Relaxed structures: CsCaH3

In CsCaH3, every Ca atom was replaced by Zn, Sr, Cd or Ba. Each began in the structure of CsCaH3, and the atoms and the lattice relaxed within its symmetry.

CsCaH3 (Pm-3m), relaxed in LAK (VASP):
{"group": "Pm-3m", "cell": {"a": 4.608}, "sites": [["Ca", "1b", 0.5, 0.5, 0.5], ["Cs", "1a", 0, 0, 0], ["H", "3c", 0, 0.5, 0.5]]}

CsZnH3 (Pm-3m), unstable to distortion according to a learned potential, relaxed in r2SCAN (VASP):
{"group": "Pm-3m", "cell": {"a": 4.093}, "sites": [["Cs", "1a", 0, 0, 0], ["H", "3c", 0, 0.5, 0.5], ["Zn", "1b", 0.5, 0.5, 0.5]]}

CsZnH3 (Pm-3m), unstable to distortion according to a learned potential, relaxed in PBEsol (Quantum ESPRESSO):
{"group": "Pm-3m", "cell": {"a": 4.024}, "sites": [["Cs", "1a", 0, 0, 0], ["H", "3c", 0, 0.5, 0.5], ["Zn", "1b", 0.5, 0.5, 0.5]]}

CsZnH3 (Pm-3m), unstable to distortion according to a learned potential, relaxed in LAK (VASP):
{"group": "Pm-3m", "cell": {"a": 4.17}, "sites": [["Cs", "1a", 0, 0, 0], ["H", "3c", 0, 0.5, 0.5], ["Zn", "1b", 0.5, 0.5, 0.5]]}

CsSrH3 (Pm-3m), relaxed in LAK (VASP):
{"group": "Pm-3m", "cell": {"a": 4.873}, "sites": [["Cs", "1a", 0, 0, 0], ["H", "3c", 0, 0.5, 0.5], ["Sr", "1b", 0.5, 0.5, 0.5]]}

CsCdH3 (Pm-3m), unstable to distortion according to a learned potential, relaxed in LAK (VASP):
{"group": "Pm-3m", "cell": {"a": 4.383}, "sites": [["Cd", "1b", 0.5, 0.5, 0.5], ["Cs", "1a", 0, 0, 0], ["H", "3c", 0, 0.5, 0.5]]}

CsBaH3 (Pm-3m), unstable to distortion according to a learned potential, relaxed in PBEsol (Quantum ESPRESSO):
{"group": "Pm-3m", "cell": {"a": 5.123}, "sites": [["Ba", "1b", 0.5, 0.5, 0.5], ["Cs", "1a", 0, 0, 0], ["H", "3c", 0, 0.5, 0.5]]}

CsBaH3 (Pm-3m), unstable to distortion according to a learned potential, relaxed in LAK (VASP):
{"group": "Pm-3m", "cell": {"a": 5.192}, "sites": [["Ba", "1b", 0.5, 0.5, 0.5], ["Cs", "1a", 0, 0, 0], ["H", "3c", 0, 0.5, 0.5]]}

CsSrH3 (Pm-3m), held on the lattice of CsCaH3, relaxed in r2SCAN (VASP):
{"group": "Pm-3m", "cell": {"a": 4.608}, "sites": [["Cs", "1a", 0, 0, 0], ["H", "3c", 0, 0.5, 0.5], ["Sr", "1b", 0.5, 0.5, 0.5]]}

CsSrH3 (Pm-3m), held on the lattice of CsCaH3, relaxed in PBEsol (Quantum ESPRESSO):
{"group": "Pm-3m", "cell": {"a": 4.539}, "sites": [["Cs", "1a", 0, 0, 0], ["H", "3c", 0, 0.5, 0.5], ["Sr", "1b", 0.5, 0.5, 0.5]]}

CsSrH3 (Pm-3m), held on the lattice of CsCaH3, relaxed in LAK (VASP):
{"group": "Pm-3m", "cell": {"a": 4.607}, "sites": [["Cs", "1a", 0, 0, 0], ["H", "3c", 0, 0.5, 0.5], ["Sr", "1b", 0.5, 0.5, 0.5]]}
